NaInBr4 (I-4)

This crystal was modelled from NaInI4 (I-4) by replacing I by Br.

Method
Structure relaxed by r2SCAN in our DFT code. Also run on that structure: the hybrid HSE06 (our DFT code). Relaxed separately: PBEsol (our DFT code).

Computing times, on virtual CPUs of a shared AMD EPYC server
Method | k-points | One run
r2SCAN (our DFT code) | 5×5×5 | 46 s on 1 CPU
PBEsol (our DFT code) | 5×5×5 | 24 s on 1 CPU
r2SCAN+rVV10 (VASP) | 5×5×5 | not given
HSE06 (our DFT code) | 3×3×3 | 43 s on 1 CPU
HISS+SOC (our DFT code) | 3×3×3 | 2.4 min on 2 CPUs
One run is the wall time to compute the 6-atom cell from scratch, at fixed geometry with those k-points, plus any analysis of its bands, orbitals and charges, which differs between methods.

The cell's proportions changed by 36% as it relaxed. The formation energy's elemental references include the Br2 molecule.

Properties
Property | r2SCAN | HSE06 | PBEsol
Band gap (eV) | 3.64 | 4.34 | 3.03
Formation energy (eV/atom) | −1.356 | n/a | −1.171
Volume per atom (Å³) | 39.43 | n/a | 38.40
Harmonic-mean electron mass (m_e) | 0.681 | n/a | 0.609
Harmonic-mean hole mass (m_e) | 2.18 | n/a | n/a

In r2SCAN the valence edge is mainly Br p; the conduction edge is mainly In s and Br p. Local-orbital WC in the program GPAW disagrees on the harmonic-mean electron mass, giving 1.142 m_e. LDA in the program GPAW disagrees on the volume per atom, giving 33.20 Å³.

Stability
At 0 K, r2SCAN finds no imaginary vibration at the zone centre, though PBEsol finds almost no stiffness against one strain.

Structure
The crystal is tetragonal (I-4). Its primitive cell in JSON:
{"lattice_angstrom": [[-3.8049, 3.8049, 4.0857], [3.8049, -3.8049, 4.0857], [3.8049, 3.8049, -4.0857]], "species": ["Na", "In", "Br", "Br", "Br", "Br"], "fractional": [[0.0, 0.0, 0.0], [0.25, 0.75, 0.5], [0.2267, 0.7132, 0.1056], [0.2868, 0.3924, 0.5135], [0.6076, 0.1211, 0.8944], [0.8789, 0.7733, 0.4865]]}